Relaxed structures: Li3Ti8O16

A uniaxial stress strained Li3Ti8O16 along [001]. Positive strain is tensile. Indices refer to the conventional cell of the ordered crystal (P-4m2). The atoms and the rest of the lattice relaxed, so that the only stress is the imposed one.

Li3Ti8O16 (P-4m2), relaxed in PBEsol (VASP):
{"group": "P-4m2", "cell": {"a": 5.909, "c": 8.353}, "sites": [["Li", "1a", 0, 0, 0], ["Li", "2g", 0, 0.5, 0.2531], ["O", "4j", 0, 0.2241, 0.3873], ["O", "4j", 0, 0.2742, 0.8638], ["O", "4k", 0.2193, 0.5, 0.6409], ["O", "4k", 0.2751, 0.5, 0.1123], ["Ti", "4j", 0, 0.2535, 0.6237], ["Ti", "4k", 0.251, 0.5, 0.872]]}

Li3Ti8O16 (P-4m2), -1.5% uniaxial strain along [001], relaxed in PBEsol (VASP):
{"group": "P-4m2", "cell": {"a": 5.939, "c": 8.228}, "sites": [["Li", "1a", 0, 0, 0], ["Li", "2g", 0, 0.5, 0.253], ["O", "4j", 0, 0.2221, 0.3847], ["O", "4j", 0, 0.2763, 0.8661], ["O", "4k", 0.2174, 0.5, 0.6379], ["O", "4k", 0.2769, 0.5, 0.1147], ["Ti", "4j", 0, 0.2536, 0.6238], ["Ti", "4k", 0.2513, 0.5, 0.8719]]}

Li3Ti8O16 (P-4m2), +1.5% uniaxial strain along [001], relaxed in PBEsol (VASP):
{"group": "P-4m2", "cell": {"a": 5.88, "c": 8.478}, "sites": [["Li", "1a", 0, 0, 0], ["Li", "2g", 0, 0.5, 0.2531], ["O", "4j", 0, 0.226, 0.3898], ["O", "4j", 0, 0.2722, 0.8616], ["O", "4k", 0.2212, 0.5, 0.6438], ["O", "4k", 0.2733, 0.5, 0.11], ["Ti", "4j", 0, 0.2535, 0.6237], ["Ti", "4k", 0.2508, 0.5, 0.8721]]}

Li3Ti8O16 (P-4m2), +3% uniaxial strain along [001], relaxed in PBEsol (VASP):
{"group": "P-4m2", "cell": {"a": 5.852, "c": 8.604}, "sites": [["Li", "1a", 0, 0, 0], ["Li", "2g", 0, 0.5, 0.2533], ["O", "4j", 0, 0.228, 0.3923], ["O", "4j", 0, 0.2702, 0.8595], ["O", "4k", 0.223, 0.5, 0.6466], ["O", "4k", 0.2716, 0.5, 0.1078], ["Ti", "4j", 0, 0.2534, 0.6236], ["Ti", "4k", 0.2506, 0.5, 0.8722]]}

Li3Ti8O16 (P-4m2), +3% uniaxial strain along [001], other dimensions held, relaxed in PBEsol (VASP):
{"group": "P-4m2", "cell": {"a": 5.909, "c": 8.604}, "sites": [["Li", "1a", 0, 0, 0], ["Li", "2g", 0, 0.5, 0.2536], ["O", "4j", 0, 0.2254, 0.3919], ["O", "4j", 0, 0.2729, 0.8602], ["O", "4k", 0.2198, 0.5, 0.6465], ["O", "4k", 0.2744, 0.5, 0.1085], ["Ti", "4j", 0, 0.2534, 0.6238], ["Ti", "4k", 0.2506, 0.5, 0.8722]]}
